Relaxed structures: NaS

Films of NaS with (10-10) faces were cut to different thicknesses. Each has the bulk's composition, and bare surfaces. The in-plane lattice was held at the bulk's, and all atoms relaxed.

The (10-10) surface of NaS (P-62m), 4.4 Å film, relaxed in PBEsol (GPAW):
8
Lattice="7.5938 0 0 0 5.2668 0 0 0 15.4757" pbc="T T F"
Na 1.375 0 6.543
S 3.811 1.07 6.839
S 3.811 4.196 6.839
Na 6.027 2.633 6.984
Na 2.23 2.633 8.492
S 0.014 1.07 8.636
S 0.014 4.196 8.636
Na 5.172 0 8.933

The (10-10) surface of NaS (P-62m), 11.0 Å film, relaxed in PBEsol (GPAW):
20
Lattice="7.5938 0 0 0 5.2668 0 0 0 22.0521" pbc="T T F"
Na 1.394 0 6.641
S 3.819 1.071 6.643
S 3.819 4.196 6.643
Na 5.973 2.633 7.037
Na 2.534 2.633 8.642
S 7.591 1.074 8.791
S 7.591 4.192 8.791
Na 4.914 0 8.956
Na 1.442 0 11.026
S 3.801 1.569 11.026
Na 6.481 2.633 11.026
S 3.801 3.697 11.026
Na 4.914 0 13.096
S 7.591 1.074 13.261
S 7.591 4.192 13.261
Na 2.534 2.633 13.41
Na 5.973 2.633 15.015
Na 1.394 0 15.412
S 3.819 1.071 15.409
S 3.819 4.196 15.409

The (10-10) surface of NaS (P-62m), 17.5 Å film, relaxed in PBEsol (GPAW):
32
Lattice="7.5938 0 0 0 5.2668 0 0 0 28.6286" pbc="T T F"
Na 1.393 0 6.619
S 3.816 1.071 6.66
S 3.816 4.196 6.66
Na 5.972 2.633 7.017
Na 2.53 2.633 8.654
S 7.587 1.074 8.76
S 7.587 4.192 8.76
Na 4.916 0 8.972
Na 1.438 0 10.985
Na 6.487 2.633 11.008
S 3.8 1.569 11.059
S 3.8 3.698 11.059
Na 4.981 0 13.098
S 0.006 1.073 13.185
S 0.006 4.193 13.185
Na 2.453 2.633 13.378
Na 6.25 2.633 15.251
S 3.803 1.073 15.443
S 3.803 4.193 15.443
Na 1.184 0 15.53
Na 5.235 0 17.644
S 0.003 1.569 17.57
Na 2.69 2.633 17.62
S 0.003 3.698 17.57
Na 1.119 0 19.656
S 3.79 1.074 19.868
S 3.79 4.192 19.868
Na 6.327 2.633 19.975
Na 2.175 2.633 21.611
Na 5.189 0 22.01
S 0.019 1.071 21.969
S 0.019 4.196 21.969
